Relaxed structures: YCrO4

Films of YCrO4 with (001) faces were cut to different thicknesses. Each has the bulk's composition, and bare surfaces. Indices refer to the conventional cell of the ordered crystal (I41/a). The in-plane lattice was held at the bulk's, and all atoms relaxed.

YCrO4 (I41/a), spin-polarized, relaxed in PBEsol (Quantum ESPRESSO):
{"group": "I4_1/a", "origin": 2, "cell": {"a": 4.984, "c": 11.152}, "sites": [["Cr", "4a", 0, 0.25, 0.125], ["O", "16f", 0.1431, 0.0069, 0.7964], ["Y", "4b", 0, 0.25, 0.625]]}

The (001) surface of YCrO4 (I41/a), 5.6 Å film, spin-polarized, relaxed in PBEsol (Quantum ESPRESSO):
12
Lattice="4.984 0 0 0 4.984 0 0 0 17.541" pbc="T T F"
O 1.168 1.637 6.49
O 3.816 3.347 6.49
Cr 0 2.492 7.33
Y 2.492 0 7.502
O 4.183 1.21 8.215
O 0.801 3.774 8.215
O 1.691 1.21 9.326
O 3.293 3.774 9.326
Y 0 0 10.039
Cr 2.492 2.492 10.211
O 3.66 1.637 11.051
O 1.324 3.347 11.051

The (001) surface of YCrO4 (I41/a), 8.4 Å film, spin-polarized, relaxed in PBEsol (Quantum ESPRESSO):
18
Lattice="4.984 0 0 0 4.984 0 0 0 20.3275" pbc="T T F"
O 1.163 1.655 6.478
O 3.821 3.329 6.478
Cr 0 2.492 7.334
Y 2.492 0 7.508
O 4.196 1.225 8.211
O 0.788 3.759 8.211
O 1.735 1.199 9.293
O 3.249 3.785 9.293
Y 0 0 10.164
Cr 2.492 2.492 10.164
O 3.785 1.735 11.035
O 1.199 3.249 11.035
O 1.225 0.788 12.117
O 3.759 4.196 12.117
Y 0 2.492 12.819
Cr 2.492 0 12.994
O 3.329 1.163 13.849
O 1.655 3.821 13.849

The (001) surface of YCrO4 (I41/a), 11.1 Å film, spin-polarized, relaxed in PBEsol (Quantum ESPRESSO):
24
Lattice="4.984 0 0 0 4.984 0 0 0 23.114" pbc="T T F"
O 1.163 1.657 6.474
O 3.821 3.327 6.474
Cr 0 2.492 7.331
Y 2.492 0 7.506
O 4.2 1.225 8.208
O 0.784 3.759 8.208
O 1.745 1.204 9.287
O 3.239 3.78 9.287
Y 0 0 10.172
Cr 2.492 2.492 10.169
O 3.776 1.761 11.033
O 1.208 3.223 11.033
O 1.208 0.731 12.081
O 3.776 4.253 12.081
Cr 2.492 0 12.945
Y 0 2.492 12.942
O 3.239 1.288 13.827
O 1.745 3.696 13.827
O 0.784 1.267 14.906
O 4.2 3.717 14.906
Y 2.492 2.492 15.608
Cr 0 0 15.783
O 3.821 0.835 16.64
O 1.163 4.149 16.64
